FeAu4PdSb (P4/mmm)

FeAu4PdSb was modelled from FePt4PdP (P4/mmm) by replacing P by Sb, then replacing Pt by Au.

How was it computed?
Structure relaxed by r2SCAN in the program VASP. Also run on that structure: the hybrid HSE06 (VASP). Relaxed separately: PBEsol (VASP) and the machine-learned potential MACE-MPA-0.

Computing times, on virtual CPUs of a shared Intel Xeon server
Method | k-points | One run
r2SCAN (VASP) | 8×8×2 | not given
r2SCAN (GPAW) | 8×8×2 | 14 min on 8 CPUs
PBEsol (VASP) | 8×8×2 | not given
HSE06 (VASP) | 8×8×2 | not given
MACE-MPA-0 | n/a | under 1 s on 1 CPU
PBEsol+DMFT (w2dynamics) | 10×10×4 | not given
One run is the wall time to compute the 14-atom cell from scratch, at fixed geometry with those k-points, plus any analysis of its bands, orbitals and charges, which differs between methods. HSE06 (VASP) takes its exact exchange from every second k-point along each axis. DMFT's k-points and times are for primitive cells, which can have fewer atoms, and one run covers its bands and all the iterations of its loop.

HSE06 tends to make a metal's bands too wide and its moments too large, so a GGA is often nearer to measurement. The density of states is a broadened average over interpolated bands, and can be 20% or more from the value at the Fermi level itself. Bulk FeAu4PdSb was computed with one antiparallel order, which can lower its symmetry. At its relaxed geometry under PBEsol, the parallel order ends about 35 meV per magnetic atom lower, so the moment, gap and stability given are not the ground state's.

What does the calculation predict?
Method | Formation energy (eV/atom) | Volume per atom (Å³) | Bulk modulus (GPa) | Density of states within 0.4 eV of E_F (states/eV per atom)
r2SCAN | 0.031 | 18.73 | n/a | 0.60
HSE06 | n/a | n/a | n/a | 0.32
PBEsol | 0.062 | 18.15 | n/a | 0.80
MACE-MPA-0 | 0.042 | 19.20 | 97 | n/a

It has no band gap in r2SCAN. It has none in HSE06 either. Dynamical mean-field theory (PBEsol+DMFT in w2dynamics; U = 6.6 eV and J = 0.82 eV on Fe d; U = 5.1 eV and J = 0.7 eV on Pd d; a static U of 2 eV on Sb p) describes the paramagnet at 600 K. Such results depend on U and J, and some true Mott insulators stay metals. The paramagnet is a bad metal, in which d electrons of Fe scatter too strongly to form quasiparticles, so it has no mass enhancement. It has unscreened d moments of up to 2.9 μB.

What is known of its stability?
At 0 K, MACE-MPA-0 finds no imaginary vibration in a supercell of 56 atoms. In r2SCAN it is unstable against its elements.

Where are the atoms?
{"space_group": "P4/mmm (No. 123)", "abc_angstrom": [3.983, 3.983, 8.264], "angles": [90, 90, 90], "sites": [["Sb", "1d", 0.5, 0.5, 0.5], ["Fe", "1a", 0, 0, 0], ["Pd", "1c", 0.5, 0.5, 0], ["Au", "4i", 0, 0.5, 0.2418]]}